Crystal record: Au5SbS4 (P-1)

This crystal was built from Au5BiS4 (P-1) by replacing Bi by As, then replacing As by Sb.

Method
The geometry is from r2SCAN (VASP, 450 eV cutoff) under symmetry constraints. Values from PBEsol (GPAW) and the machine-learned potential PET-MAD-S 1.6 follow a separate relaxation.

Computing times, on virtual CPUs of a shared Intel Xeon server
Method | k-points | One run
r2SCAN (VASP) | 9×5×5 | not given
PBEsol (GPAW) | 9×5×5 | 3.5 min on 8 CPUs
PET-MAD-S 1.6 | n/a | under 1 s on 1 CPU
One run is the wall time to compute the 10-atom cell from scratch, at fixed geometry with those k-points, plus any analysis of its bands, orbitals and charges, which differs between methods.

A machine-learned potential finds that this structure, once disturbed, distorts and gains at least 57 meV per atom. The formation energy's elemental references include the S8 molecule. The density of states is a broadened average over interpolated bands, and can be 20% or more from the value at the Fermi level itself.

Structure
data_Au5SbS4
_symmetry_space_group_name_H-M 'P-1'
_symmetry_Int_Tables_number 2
_cell_length_a 4.143
_cell_length_b 7.27
_cell_length_c 7.724
_cell_angle_alpha 106.17
_cell_angle_beta 92.72
_cell_angle_gamma 93.89
loop_
_atom_site_label
_atom_site_fract_x
_atom_site_fract_y
_atom_site_fract_z
S1 0.1611 0.794 0.2371
S2 0.5398 0.2341 0.1887
Au1 0 0 0.5
Au2 0.1941 0.4754 0.8079
Au3 0.5389 0.2953 0.5031
Sb1 0 0 0

Properties
Method | Formation energy (eV/atom) | Volume per atom (Å³) | Bulk modulus (GPa) | Density of states at E_F (states/eV per atom)
r2SCAN | −0.049 | 22.24 | n/a | 0.05
PBEsol | 0.009 | 21.14 | n/a | 0.10
PET-MAD-S 1.6 | −0.051 | 22.32 | 39 | n/a

It has no band gap in r2SCAN, and the states at the Fermi level are mainly Au d and S p.

Stability
At 0 K, PET-MAD-S 1.6 finds it unstable, with imaginary vibration at the zone centre (down to 26i cm⁻¹).